Relaxed structures: CrI2

In a sheet of CrI2, every Cr atom was replaced by Mn, Fe or Ni. Each began in the structure of CrI2, and the atoms and the in-plane lattice relaxed within its symmetry.

A sheet of CrI2, spin-polarized, relaxed in PBE (Quantum ESPRESSO):
3
Lattice="3.946 0 0 -1.973 3.9273 0 0 0 16.2651" pbc="T T F"
I 0 1.673 6.5
Cr 1.973 2.658 8.132
I 0 3.643 9.764

A sheet of MnI2, spin-polarized, relaxed in PBE (Quantum ESPRESSO):
3
Lattice="4.1582 0 0 -2.0791 3.6015 0 0 0 16.3431" pbc="T T F"
I 0 1.238 6.519
Mn 2.079 2.438 8.172
I 2.079 0.036 9.824

A sheet of NiI2, spin-polarized, relaxed in PBE (Quantum ESPRESSO):
3
Lattice="3.9658 0 0 -1.9829 3.4345 0 0 0 16.2683" pbc="T T F"
I 0 1.18 6.626
Ni 1.983 2.325 8.134
I 1.983 0.035 9.642

A sheet of NiI2, spin-polarized, relaxed in r2SCAN (GPAW):
3
Lattice="3.959 0 0 -1.9795 3.4389 0 0 0 16.2683" pbc="T T F"
I 0 1.172 6.596
Ni 1.979 2.328 8.134
I 1.979 0.044 9.672

A sheet of MnI2, held on the lattice of CrI2, spin-polarized, relaxed in PBE (Quantum ESPRESSO):
3
Lattice="3.9467 0 0 -1.9734 3.9337 0 0 0 16.2651" pbc="T T F"
I 0 1.401 6.499
Mn 1.973 2.662 8.132
I 0 3.924 9.764
